Crystal record: Ti6Ga2C (P-62m)

The starting structure is a calculated one from the Alexandria database (agm003487219).

How was it computed?
r2SCAN: meta-GGA DFT (our DFT code), gave the structure
HSE06: hybrid DFT (our DFT code), relaxed for itself

Computing times, on virtual CPUs of a shared AMD EPYC server
Method | k-points | One run
r2SCAN (our DFT code) | 5×5×10 | 41 s on 1 CPU
r2SCAN+SOC (our DFT code) | 5×5×10 | 95 s on 1 CPU
HSE12s (our DFT code) | 5×5×10 | 83 s on 4 CPUs
HSE06 (our DFT code) | 5×5×10 | 89 s on 4 CPUs
One run is the wall time to compute the 9-atom cell from scratch, at fixed geometry with those k-points, plus any analysis of its bands, orbitals and charges, which differs between methods.

The formation energy's elemental references include diamond-cubic C. The resistivity is only the part that phonons cause in a perfect, ordered crystal, by the Boltzmann equation with harmonic phonons and no thermal expansion. In tests, half of 74 compounds measured 1.1 to 2 times r2SCAN's value, or 1.2 to 2.1 times PBEsol's, in part from their defects. A quarter measured more, carbides often several times as much, and a few about a third less than was computed. The mean over directions is the inverse of the mean conductivity, and is near a polycrystal's value. HSE06 tends to make a metal's bands too wide and its moments too large, so a GGA is often nearer to measurement.

Where are the atoms?
The crystal is hexagonal (P-62m). Its primitive cell in JSON:
{"lattice_angstrom": [[6.9423, 0.0, 0.0], [-3.4711, 6.0122, 0.0], [0.0, 0.0, 3.1769]], "species": ["C", "Ti", "Ti", "Ti", "Ti", "Ti", "Ti", "Ga", "Ga"], "fractional": [[0.0, 0.0, 0.5], [0.232, 0.0, 0.0], [0.768, 0.768, 0.0], [0.0, 0.232, 0.0], [0.6102, 0.0, 0.5], [0.3898, 0.3898, 0.5], [0.0, 0.6102, 0.5], [0.3333, 0.6667, 0.0], [0.6667, 0.3333, 0.0]]}

What is known of its stability?
At 0 K, r2SCAN finds no imaginary vibration in a supercell of 144 atoms, though the machine-learned potential MACE-MPA-0 finds it unstable, with imaginary vibration in a supercell of 18 atoms (down to 46i cm⁻¹).

What does the calculation predict?
Formation energy (eV/atom): r2SCAN gives −0.518, HSE06 gives −0.504
Volume per atom (Å³): r2SCAN gives 14.73, HSE06 gives 14.60
Resistivity from phonons at 300 K (mean over directions), in μΩ cm: r2SCAN gives 40.1

It has no band gap in r2SCAN, and the states at the Fermi level are mainly Ti d. It has none in HSE12s or HSE06 either. GAM in the program VASP disagrees on the formation energy, giving −0.371 eV/atom.